Relaxed structures: SnSiO4

A uniaxial stress strained SnSiO4 along [010]. Positive strain is tensile. Indices refer to the conventional cell of the ordered crystal (C2). The atoms and the rest of the lattice relaxed, so that the only stress is the imposed one.

SnSiO4 (C2), -1.5% uniaxial strain along [010], relaxed in PBEsol (VASP):
{"group": "C2", "cell": {"a": 5.271, "b": 9.171, "c": 8.96, "beta": 90.82}, "sites": [["O", "2a", 0, 0.6492, 0], ["O", "2b", 0, 0.3631, 0.5], ["O", "4c", 0.1383, 0.687, 0.2846], ["O", "4c", 0.1952, 0.2962, 0.1715], ["O", "4c", 0.2466, 0.5143, 0.7788], ["Si", "4c", 0.101, 0.6624, 0.8311], ["Sn", "4c", 0.0971, 0.3339, 0.7047]]}

SnSiO4 (C2), -0.75% uniaxial strain along [010], relaxed in PBEsol (VASP):
{"group": "C2", "cell": {"a": 5.262, "b": 9.241, "c": 8.93, "beta": 90.85}, "sites": [["O", "2a", 0, 0.6487, 0], ["O", "2b", 0, 0.3647, 0.5], ["O", "4c", 0.1352, 0.6888, 0.2858], ["O", "4c", 0.1912, 0.2939, 0.1702], ["O", "4c", 0.2467, 0.5143, 0.7787], ["Si", "4c", 0.1029, 0.6619, 0.8309], ["Sn", "4c", 0.0993, 0.3344, 0.705]]}

SnSiO4 (C2), +0.75% uniaxial strain along [010], relaxed in PBEsol (VASP):
{"group": "C2", "cell": {"a": 5.242, "b": 9.381, "c": 8.876, "beta": 90.78}, "sites": [["O", "2a", 0, 0.6469, 0], ["O", "2b", 0, 0.3661, 0.5], ["O", "4c", 0.1299, 0.6923, 0.2875], ["O", "4c", 0.1843, 0.2898, 0.1677], ["O", "4c", 0.2465, 0.5146, 0.7776], ["Si", "4c", 0.106, 0.6612, 0.8305], ["Sn", "4c", 0.1032, 0.3356, 0.7055]]}

SnSiO4 (C2), +1.5% uniaxial strain along [010], relaxed in PBEsol (VASP):
{"group": "C2", "cell": {"a": 5.231, "b": 9.45, "c": 8.843, "beta": 90.72}, "sites": [["O", "2a", 0, 0.6461, 0], ["O", "2b", 0, 0.3667, 0.5], ["O", "4c", 0.1257, 0.6943, 0.2888], ["O", "4c", 0.1796, 0.2875, 0.1661], ["O", "4c", 0.2471, 0.5148, 0.7772], ["Si", "4c", 0.1084, 0.6609, 0.8304], ["Sn", "4c", 0.1059, 0.3361, 0.7058]]}

SnSiO4 (C2), +1.5% uniaxial strain along [010], other dimensions held, relaxed in PBEsol (VASP):
{"group": "C2", "cell": {"a": 5.252, "b": 9.45, "c": 8.908, "beta": 90.85}, "sites": [["O", "2a", 0, 0.6478, 0], ["O", "2b", 0, 0.3664, 0.5], ["O", "4c", 0.1334, 0.6936, 0.2863], ["O", "4c", 0.1862, 0.2878, 0.1692], ["O", "4c", 0.2393, 0.5145, 0.7776], ["Si", "4c", 0.1029, 0.6611, 0.8304], ["Sn", "4c", 0.1003, 0.3359, 0.7054]]}
